YSc2Rh3Ni6 (C2/m)

This crystal was derived from ScRhPt2 (P4/mmm) by replacing Pt by Ni, then replacing 33.3% of the Sc by Y in an ordered pattern.

r2SCAN: meta-GGA DFT, gave the structure
HSE06: hybrid DFT, relaxed for itself
PBEsol: plane-wave DFT, relaxed for itself

Computing times, on virtual CPUs of a shared AMD EPYC server
Method | k-points | One run
r2SCAN | 7×7×5 | 2.5 min on 2 CPUs
PBEsol | 7×7×5 | 74 s on 2 CPUs
r2SCAN+rVV10 | 7×7×5 | 93 s on 2 CPUs
HSE06 | 7×7×5 | 2.3 min on 16 CPUs
HSE12 | 7×7×5 | 2.7 min on 16 CPUs
PBEsol+DMFT (w2dynamics) | 8×8×6 | not given
One run is the wall time to compute the 12-atom cell from scratch, at fixed geometry with those k-points, plus any analysis of its bands, orbitals and charges, which differs between methods. DMFT's k-points and times are for primitive cells, which can have fewer atoms, and one run covers its bands and all the iterations of its loop.

r2SCAN tends to overstate a metal's moments. HSE06 tends to make a metal's bands too wide and its moments too large, so a GGA is often nearer to measurement. The spins were started parallel, and another order may lie lower.

The crystal is monoclinic (C2/m). Its primitive cell in fractional coordinates:
a, b, c = 5.349, 5.416, 6.596 Å; α, β, γ = 88.81°, 90°, 119.59°
Y 0 0 0
Sc 0.332 0.664 0.328
Sc 0.668 0.336 0.672
Rh 0.828 0.6559 0.3422
Rh 0.172 0.3441 0.6578
Rh 0.5 0 0
Ni 0.5 0.5 0
Ni 0.8257 0.1656 0.3421
Ni 0.1743 0.8344 0.6579
Ni 0 0.5 0
Ni 0.34 0.1656 0.3421
Ni 0.66 0.8344 0.6579

Formation energy (eV/atom): r2SCAN gives −0.417, HSE06 gives −0.609, PBEsol gives −0.403
Spin moment per atom (μB): r2SCAN gives 0.28, HSE06 gives 0.33, PBEsol gives 0.17
Volume per atom (Å³): r2SCAN gives 13.84, HSE06 gives 14.40, PBEsol gives 13.51
Bulk modulus (GPa): PBEsol gives 168

It has no band gap in r2SCAN, and the states at the Fermi level are mainly Ni d and Rh d. It has none in HSE06 or HSE12 either. Dynamical mean-field theory (PBEsol+DMFT in w2dynamics; U = 8.5 eV and J = 0.93 eV on Ni d; U = 4.5 eV and J = 0.67 eV on Rh d) describes the paramagnet at 600 K. Such results depend on U and J. The paramagnet is a Fermi liquid. It has a mass enhancement of 1.7 and no large unscreened d moment.

At 0 K, r2SCAN finds no imaginary vibration at the zone centre. Its r2SCAN energy of mixing from ScRhNi2 and YRhNi2 in the P4/mmm structure is +7 meV/atom.